Relaxed structures: TaNbAl6

The amount of Sn in TaNbAl6 was varied, by putting it in place of one Al atom (site 3 of 7) in cells of 32 and 16 atoms. In each cell the atoms and the lattice relaxed.

TaNbAl6 (C2/m), relaxed in PBEsol (VASP):
{"group": "C2/m", "cell": {"a": 14.305, "b": 3.826, "c": 9.354, "beta": 102.48}, "sites": [["Al", "2b", 0, 0.5, 0], ["Al", "2c", 0, 0, 0.5], ["Al", "4i", 0.0622, 0, 0.813], ["Al", "4i", 0.0628, 0.5, 0.312], ["Al", "4i", 0.1874, 0, 0.437], ["Al", "4i", 0.1876, 0.5, 0.9379], ["Al", "4i", 0.2495, 0, 0.7491], ["Nb", "4i", 0.1246, 0.5, 0.625], ["Ta", "4i", 0.1254, 0, 0.1251]]}

TaNbAl6 (C2/m), relaxed in PBE (CP2K):
{"group": "C2/m", "cell": {"a": 14.398, "b": 3.852, "c": 9.415, "beta": 102.47}, "sites": [["Al", "2b", 0, 0.5, 0], ["Al", "2c", 0, 0, 0.5], ["Al", "4i", 0.0621, 0, 0.8132], ["Al", "4i", 0.0628, 0.5, 0.3118], ["Al", "4i", 0.1874, 0, 0.4369], ["Al", "4i", 0.1876, 0.5, 0.9381], ["Al", "4i", 0.2496, 0, 0.7489], ["Nb", "4i", 0.1246, 0.5, 0.625], ["Ta", "4i", 0.1254, 0, 0.125]]}

Sn substituting for Al (site 3 of 7) in TaNbAl6 (C2/m), 4.17% Sn, relaxed in PBEsol (VASP):
32
Lattice="-7.1808 1.9227 -0.0191 0 7.6909 -0.0003 2.0395 3.8458 -9.1598" pbc="T T T"
Al 2.025 5.766 -9.143
Al 2.006 9.615 -9.075
Al -0.787 5.761 -8.597
Al -0.786 9.622 -8.592
Ta -3.596 5.771 -8.027
Ta -3.593 9.611 -8.031
Al 0.756 3.857 -7.455
Al 0.755 7.68 -7.456
Al -2.051 3.849 -6.884
Al -2.051 7.688 -6.876
Al -4.866 7.685 -6.328
Al -4.862 11.543 -6.326
Nb -0.511 5.766 -5.743
Nb -0.52 9.617 -5.735
Al -3.319 5.771 -5.163
Al -3.352 9.611 -5.192
Al -6.105 5.739 -4.67
Al -6.113 9.644 -4.669
Al -1.836 3.792 -4.038
Al -1.832 7.746 -4.037
Nb -4.612 7.694 -3.459
Nb -4.623 3.843 -3.447
Al -0.265 1.922 -2.863
Sn -0.261 5.768 -2.865
Al -3.152 5.77 -2.258
Al -3.09 9.613 -2.298
Al -5.884 5.711 -1.694
Al -5.876 9.669 -1.699
Ta -1.552 3.833 -1.139
Ta -1.557 7.703 -1.14
Al -4.338 3.837 -0.552
Al -4.375 7.7 -0.579

Sn substituting for Al (site 3 of 7) in TaNbAl6 (C2/m), 4.17% Sn, relaxed in PBE (CP2K):
32
Lattice="-7.2342 1.9367 -0.019 0.0001 7.7471 -0.0003 2.0551 3.874 -9.2285" pbc="T T T"
Al 2.039 5.808 -9.209
Al 2.01 9.685 -9.127
Al -0.793 5.802 -8.663
Al -0.793 9.693 -8.656
Ta -3.622 5.814 -8.087
Ta -3.619 9.681 -8.091
Al 0.762 3.887 -7.514
Al 0.76 7.734 -7.515
Al -2.066 3.877 -6.936
Al -2.068 7.744 -6.926
Al -4.898 7.74 -6.379
Al -4.893 11.628 -6.375
Nb -0.513 5.808 -5.793
Nb -0.523 9.687 -5.779
Al -3.339 5.814 -5.201
Al -3.378 9.681 -5.234
Al -6.136 5.779 -4.723
Al -6.146 9.717 -4.721
Al -1.855 3.812 -4.07
Al -1.85 7.81 -4.07
Nb -4.657 3.871 -3.472
Nb -4.64 7.75 -3.486
Al -0.267 1.936 -2.884
Sn -0.264 5.811 -2.886
Al -3.188 5.812 -2.259
Al -3.113 9.683 -2.314
Al -5.927 5.745 -1.7
Al -5.917 9.747 -1.705
Ta -1.567 3.858 -1.144
Ta -1.571 7.762 -1.145
Al -4.41 7.758 -0.581
Al -4.368 3.863 -0.55

Sn substituting for Al (site 3 of 7) in TaNbAl6 (C2/m), 8.33% Sn, relaxed in PBEsol (VASP):
16
Lattice="0 -3.8609 0 -7.2164 1.9305 -0.0262 2.0406 0 -9.1978" pbc="T T T"
Al 1.999 -1.93 -9.104
Al -0.804 -1.93 -8.628
Ta -3.622 -1.93 -8.063
Al 0.741 0 -7.494
Al -2.066 0 -6.923
Al -4.883 0 -6.367
Nb -0.527 -1.93 -5.773
Al -3.352 -1.93 -5.21
Al -6.091 -1.93 -4.766
Al -1.887 0 -4.089
Nb -4.634 0 -3.469
Sn -0.263 -1.93 -2.882
Al -3.167 -1.93 -2.266
Al -5.88 -1.93 -1.668
Ta -1.575 0 -1.135
Al -4.373 0 -0.555

Sn substituting for Al (site 3 of 7) in TaNbAl6 (C2/m), 8.33% Sn, relaxed in PBE (CP2K):
16
Lattice="0 -3.8911 0 -7.2765 1.9456 -0.0247 2.0597 0 -9.2788" pbc="T T T"
Al 2.008 -1.946 -9.169
Al -0.81 -1.946 -8.702
Ta -3.649 -1.946 -8.131
Al 0.746 0 -7.565
Al -2.081 0 -6.985
Al -4.917 0 -6.427
Nb -0.53 -1.946 -5.831
Al -3.377 -1.946 -5.258
Al -6.119 -1.946 -4.836
Al -1.914 0 -4.132
Nb -4.667 0 -3.5
Sn -0.265 -1.946 -2.907
Al -3.203 -1.946 -2.271
Al -5.923 -1.946 -1.666
Ta -1.594 0 -1.136
Al -4.408 0 -0.552
